Tetragonal Hf4MoWPb2 from first principles

This crystal was built from Hf2MoIn (P4/mmm) by replacing In by Pb, then replacing 50% of the Mo by W in an ordered pattern.

We optimised the atoms and lattice with plane-wave r2SCAN in VASP, keeping the symmetry. We then ran the hybrid HSE06 (VASP) on the result. For comparison we relaxed it with PBEsol (VASP) and the machine-learned potential MACE-MPA-0.

Computing times, on virtual CPUs of a shared Intel Xeon server
Method | k-points | One run
r2SCAN (VASP) | 8×8×6 | not given
r2SCAN (GPAW) | 8×8×6 | 2.8 min on 8 CPUs
PBEsol (VASP) | 8×8×6 | not given
rMS-RPBEl (VASP) | 8×8×6 | not given
LAK (VASP) | 8×8×6 | not given
HSE06 (VASP) | 6×6×6 | not given
MACE-MPA-0 | n/a | under 1 s on 1 CPU
One run is the wall time to compute the 8-atom cell from scratch, at fixed geometry with those k-points, plus any analysis of its bands, orbitals and charges, which differs between methods. HSE06 (VASP) takes its exact exchange from every second k-point along each axis.

HSE06 tends to make a metal's bands too wide and its moments too large, so a GGA is often nearer to measurement. The density of states is a broadened average over interpolated bands, and can be 20% or more from the value at the Fermi level itself.

data_Hf4MoWPb2
_symmetry_space_group_name_H-M 'P4/mmm'
_symmetry_Int_Tables_number 123
_cell_length_a 4.988
_cell_length_b 4.988
_cell_length_c 6.536
_cell_angle_alpha 90
_cell_angle_beta 90
_cell_angle_gamma 90
loop_
_atom_site_label
_atom_site_fract_x
_atom_site_fract_y
_atom_site_fract_z
W1 0 0 0
Mo1 0.5 0.5 0
Pb1 0 0 0.5
Pb2 0.5 0.5 0.5
Hf1 0 0.5 0.2274

At 0 K, MACE-MPA-0 finds a vibration that is very soft or unstable.

Property | r2SCAN | HSE06 | PBEsol | MACE-MPA-0
Formation energy (eV/atom) | −0.083 | n/a | −0.068 | −0.045
Volume per atom (Å³) | 20.33 | n/a | 19.94 | 20.74
Bulk modulus (GPa) | n/a | n/a | n/a | 109
Density of states at E_F (states/eV per atom) | 0.44 | 0.31 | 0.52 | n/a

It has no band gap in r2SCAN. It has none in HSE06 either.